Relaxed structures: Hf2TiSiC4

In Hf2TiSiC4, every Si atom was replaced by Ge or Sn. Each began in the structure of Hf2TiSiC4, and the atoms and the lattice relaxed within its symmetry.

Hf2TiSiC4 (P3m1), relaxed in PBEsol (Quantum ESPRESSO):
{"group": "P3m1", "cell": {"a": 3.397, "c": 10.96}, "sites": [["C", "1a", 0, 0, 0.7694], ["C", "1b", "1/3", "2/3", 0.0015], ["C", "1b", "1/3", "2/3", 0.5006], ["C", "1c", "2/3", "1/3", 0.227], ["Hf", "1b", "1/3", "2/3", 0.6996], ["Hf", "1c", "2/3", "1/3", 0.429], ["Si", "1b", "1/3", "2/3", 0.1755], ["Ti", "1a", 0, 0, 0.9494]]}

Hf2TiSiC4 (P3m1), relaxed in WC (GPAW):
{"group": "P3m1", "cell": {"a": 3.394, "c": 10.98}, "sites": [["C", "1a", 0, 0, 0.7689], ["C", "1b", "1/3", "2/3", 0.0022], ["C", "1b", "1/3", "2/3", 0.5004], ["C", "1c", "2/3", "1/3", 0.2277], ["Hf", "1b", "1/3", "2/3", 0.6987], ["Hf", "1c", "2/3", "1/3", 0.4289], ["Si", "1b", "1/3", "2/3", 0.1762], ["Ti", "1a", 0, 0, 0.949]]}

Hf2TiSiC4 (P3m1), relaxed in rSCAN (VASP):
{"group": "P3m1", "cell": {"a": 3.4, "c": 10.996}, "sites": [["C", "1a", 0, 0, 0.7677], ["C", "1b", "1/3", "2/3", 0.0033], ["C", "1b", "1/3", "2/3", 0.5002], ["C", "1c", "2/3", "1/3", 0.2283], ["Hf", "1b", "1/3", "2/3", 0.6986], ["Hf", "1c", "2/3", "1/3", 0.4292], ["Si", "1b", "1/3", "2/3", 0.176], ["Ti", "1a", 0, 0, 0.9488]]}

Hf2TiSiC4 (P3m1), relaxed in SCAN+rVV10 (VASP):
{"group": "P3m1", "cell": {"a": 3.385, "c": 10.981}, "sites": [["C", "1a", 0, 0, 0.767], ["C", "1b", "1/3", "2/3", 0.004], ["C", "1b", "1/3", "2/3", 0.4998], ["C", "1c", "2/3", "1/3", 0.229], ["Hf", "1b", "1/3", "2/3", 0.6975], ["Hf", "1c", "2/3", "1/3", 0.4291], ["Si", "1b", "1/3", "2/3", 0.177], ["Ti", "1a", 0, 0, 0.9487]]}

Hf2TiSiC4 (P3m1), relaxed in vdW-DF-cx (SIESTA):
{"group": "P3m1", "cell": {"a": 3.405, "c": 11.006}, "sites": [["C", "1a", 0, 0, 0.7681], ["C", "1b", "1/3", "2/3", 0.0011], ["C", "1b", "1/3", "2/3", 0.5005], ["C", "1c", "2/3", "1/3", 0.229], ["Hf", "1b", "1/3", "2/3", 0.6985], ["Hf", "1c", "2/3", "1/3", 0.4297], ["Si", "1b", "1/3", "2/3", 0.1766], ["Ti", "1a", 0, 0, 0.9485]]}

Hf2TiGeC4 (P3m1), relaxed in PBEsol (Quantum ESPRESSO):
{"group": "P3m1", "cell": {"a": 3.454, "c": 10.954}, "sites": [["C", "1a", 0, 0, 0.7664], ["C", "1b", "1/3", "2/3", 0.5029], ["C", "1b", "1/3", "2/3", 0.9904], ["C", "1c", "2/3", "1/3", 0.2333], ["Ge", "1b", "1/3", "2/3", 0.1755], ["Hf", "1b", "1/3", "2/3", 0.7027], ["Hf", "1c", "2/3", "1/3", 0.4354], ["Ti", "1a", 0, 0, 0.9454]]}

Hf2TiGeC4 (P3m1), relaxed in WC (GPAW):
{"group": "P3m1", "cell": {"a": 3.451, "c": 10.981}, "sites": [["C", "1a", 0, 0, 0.7657], ["C", "1b", "1/3", "2/3", 0.5027], ["C", "1b", "1/3", "2/3", 0.991], ["C", "1c", "2/3", "1/3", 0.2343], ["Ge", "1b", "1/3", "2/3", 0.1763], ["Hf", "1b", "1/3", "2/3", 0.7017], ["Hf", "1c", "2/3", "1/3", 0.4354], ["Ti", "1a", 0, 0, 0.9449]]}

Hf2TiGeC4 (P3m1), relaxed in SCAN+rVV10 (VASP):
{"group": "P3m1", "cell": {"a": 3.44, "c": 10.992}, "sites": [["C", "1a", 0, 0, 0.7637], ["C", "1b", "1/3", "2/3", 0.5022], ["C", "1b", "1/3", "2/3", 0.993], ["C", "1c", "2/3", "1/3", 0.2358], ["Ge", "1b", "1/3", "2/3", 0.1771], ["Hf", "1b", "1/3", "2/3", 0.7001], ["Hf", "1c", "2/3", "1/3", 0.4355], ["Ti", "1a", 0, 0, 0.9445]]}

Hf2TiSnC4 (P3m1), relaxed in PBEsol (Quantum ESPRESSO):
{"group": "P3m1", "cell": {"a": 3.583, "c": 10.752}, "sites": [["C", "1a", 0, 0, 0.7598], ["C", "1b", "1/3", "2/3", 0.5071], ["C", "1b", "1/3", "2/3", 0.9656], ["C", "1c", "2/3", "1/3", 0.2436], ["Hf", "1b", "1/3", "2/3", 0.7125], ["Hf", "1c", "2/3", "1/3", 0.4484], ["Sn", "1b", "1/3", "2/3", 0.1762], ["Ti", "1a", 0, 0, 0.9389]]}

Hf2TiSnC4 (P3m1), relaxed in WC (GPAW):
{"group": "P3m1", "cell": {"a": 3.578, "c": 10.77}, "sites": [["C", "1a", 0, 0, 0.7593], ["C", "1b", "1/3", "2/3", 0.5067], ["C", "1b", "1/3", "2/3", 0.9668], ["C", "1c", "2/3", "1/3", 0.2441], ["Hf", "1b", "1/3", "2/3", 0.7113], ["Hf", "1c", "2/3", "1/3", 0.4481], ["Sn", "1b", "1/3", "2/3", 0.1769], ["Ti", "1a", 0, 0, 0.9388]]}

Hf2TiSnC4 (P3m1), relaxed in rSCAN (VASP):
{"group": "P3m1", "cell": {"a": 3.573, "c": 10.903}, "sites": [["C", "1a", 0, 0, 0.7586], ["C", "1b", "1/3", "2/3", 0.5064], ["C", "1b", "1/3", "2/3", 0.971], ["C", "1c", "2/3", "1/3", 0.2457], ["Hf", "1b", "1/3", "2/3", 0.7081], ["Hf", "1c", "2/3", "1/3", 0.4467], ["Sn", "1b", "1/3", "2/3", 0.178], ["Ti", "1a", 0, 0, 0.9374]]}

Hf2TiSnC4 (P3m1), relaxed in SCAN+rVV10 (VASP):
{"group": "P3m1", "cell": {"a": 3.557, "c": 10.9}, "sites": [["C", "1a", 0, 0, 0.758], ["C", "1b", "1/3", "2/3", 0.5059], ["C", "1b", "1/3", "2/3", 0.9719], ["C", "1c", "2/3", "1/3", 0.2471], ["Hf", "1b", "1/3", "2/3", 0.7064], ["Hf", "1c", "2/3", "1/3", 0.4466], ["Sn", "1b", "1/3", "2/3", 0.1786], ["Ti", "1a", 0, 0, 0.9375]]}

Hf2TiSnC4 (P3m1), relaxed in vdW-DF-cx (SIESTA):
{"group": "P3m1", "cell": {"a": 3.588, "c": 10.85}, "sites": [["C", "1a", 0, 0, 0.7581], ["C", "1b", "1/3", "2/3", 0.5071], ["C", "1b", "1/3", "2/3", 0.9657], ["C", "1c", "2/3", "1/3", 0.2472], ["Hf", "1b", "1/3", "2/3", 0.71], ["Hf", "1c", "2/3", "1/3", 0.4495], ["Sn", "1b", "1/3", "2/3", 0.1771], ["Ti", "1a", 0, 0, 0.9373]]}

Hf2TiGeC4 (P3m1), held on the lattice of Hf2TiSiC4, relaxed in PBEsol (Quantum ESPRESSO):
{"group": "P3m1", "cell": {"a": 3.398, "c": 10.96}, "sites": [["C", "1a", 0, 0, 0.7673], ["C", "1b", "1/3", "2/3", 0.5027], ["C", "1b", "1/3", "2/3", 0.9934], ["C", "1c", "2/3", "1/3", 0.2329], ["Ge", "1b", "1/3", "2/3", 0.1764], ["Hf", "1b", "1/3", "2/3", 0.7005], ["Hf", "1c", "2/3", "1/3", 0.4333], ["Ti", "1a", 0, 0, 0.9456]]}

Hf2TiGeC4 (P3m1), held on the lattice of Hf2TiSiC4, relaxed in WC (GPAW):
{"group": "P3m1", "cell": {"a": 3.394, "c": 10.981}, "sites": [["C", "1a", 0, 0, 0.7667], ["C", "1b", "1/3", "2/3", 0.5026], ["C", "1b", "1/3", "2/3", 0.9937], ["C", "1c", "2/3", "1/3", 0.2339], ["Ge", "1b", "1/3", "2/3", 0.177], ["Hf", "1b", "1/3", "2/3", 0.6996], ["Hf", "1c", "2/3", "1/3", 0.4334], ["Ti", "1a", 0, 0, 0.9452]]}

Hf2TiGeC4 (P3m1), held on the lattice of Hf2TiSiC4, relaxed in rSCAN (VASP):
{"group": "P3m1", "cell": {"a": 3.399, "c": 10.996}, "sites": [["C", "1a", 0, 0, 0.7657], ["C", "1b", "1/3", "2/3", 0.5021], ["C", "1b", "1/3", "2/3", 0.9953], ["C", "1c", "2/3", "1/3", 0.2341], ["Ge", "1b", "1/3", "2/3", 0.1771], ["Hf", "1b", "1/3", "2/3", 0.6993], ["Hf", "1c", "2/3", "1/3", 0.4333], ["Ti", "1a", 0, 0, 0.9451]]}

Hf2TiGeC4 (P3m1), held on the lattice of Hf2TiSiC4, relaxed in SCAN+rVV10 (VASP):
{"group": "P3m1", "cell": {"a": 3.385, "c": 10.98}, "sites": [["C", "1a", 0, 0, 0.7647], ["C", "1b", "1/3", "2/3", 0.5021], ["C", "1b", "1/3", "2/3", 0.9955], ["C", "1c", "2/3", "1/3", 0.2353], ["Ge", "1b", "1/3", "2/3", 0.1777], ["Hf", "1b", "1/3", "2/3", 0.6984], ["Hf", "1c", "2/3", "1/3", 0.4336], ["Ti", "1a", 0, 0, 0.9447]]}
